Ag2AsGaO4 (P-3m1)

Ag2AsGaO4 was derived from Ag2InGaO4 (P-3m1) by replacing In by As.

We optimised the atoms and lattice with plane-wave r2SCAN in our DFT code, keeping the symmetry. For comparison we relaxed it with the hybrid HSE06 (our DFT code) and PBEsol (our DFT code).

Computing times, on virtual CPUs of a shared AMD EPYC server
Method | k-points | One run
r2SCAN (our DFT code) | 13×13×3 | 50 s on 1 CPU
PBEsol (our DFT code) | 13×13×3 | 30 s on 1 CPU
r2SCAN (our DFT code, second run) | 13×13×3 | 30 s on 1 CPU
MS-B86bl (VASP) | 13×13×3 | not given
HSE06 (our DFT code) | 12×12×3 | 35 s on 6 CPUs
RPA@r2SCAN (VASP) | n/a | not given
One run is the wall time to compute the 8-atom cell from scratch, at fixed geometry with those k-points, plus any analysis of its bands, orbitals and charges, which differs between methods. The RPA's time for a cell covers about twenty starts of its program, on the primitive cell and several k-meshes, which count as one run.

A machine-learned potential finds that this structure, once disturbed, distorts and gains at least 75 meV per atom.

data_Ag2AsGaO4
_symmetry_space_group_name_H-M 'P-3m1'
_symmetry_Int_Tables_number 164
_cell_length_a 3.075
_cell_length_b 3.075
_cell_length_c 12.73
_cell_angle_alpha 90
_cell_angle_beta 90
_cell_angle_gamma 120
loop_
_atom_site_label
_atom_site_fract_x
_atom_site_fract_y
_atom_site_fract_z
O1 0.3333 0.6667 0.0939
O2 0.3333 0.6667 0.4236
Ga1 0 0 0.5
Ag1 0.3333 0.6667 0.2583
As1 0 0 0

Ga has 6 O at 2.02 Å; As has 6 O at 2.14 Å.

Property | r2SCAN | HSE06 | PBEsol
Band gap (eV) | 0.68 | 1.31 | 0.48
Formation energy (eV/atom) | −0.917 | −0.791 | −0.890
Volume per atom (Å³) | 13.03 | 13.11 | 12.89
Bulk modulus (GPa) | n/a | 134 | 134
Harmonic-mean electron mass (m_e) | 0.483 | 0.527 | 0.493
Harmonic-mean hole mass (m_e) | n/a | 2.30 | n/a

In r2SCAN the gap is indirect; the valence edge is mainly O p and As s.

At 0 K, r2SCAN finds it unstable, with imaginary vibration at the zone centre (down to 179i cm⁻¹). The RPA's numerical error is about 5 meV per atom in a crystal with a clear gap and 15 in one without, or at times three times that, so it doesn't resolve smaller differences. In RPA@r2SCAN (VASP), at the r2SCAN geometry, this crystal's formation energy from the elements is −0.931 eV/atom.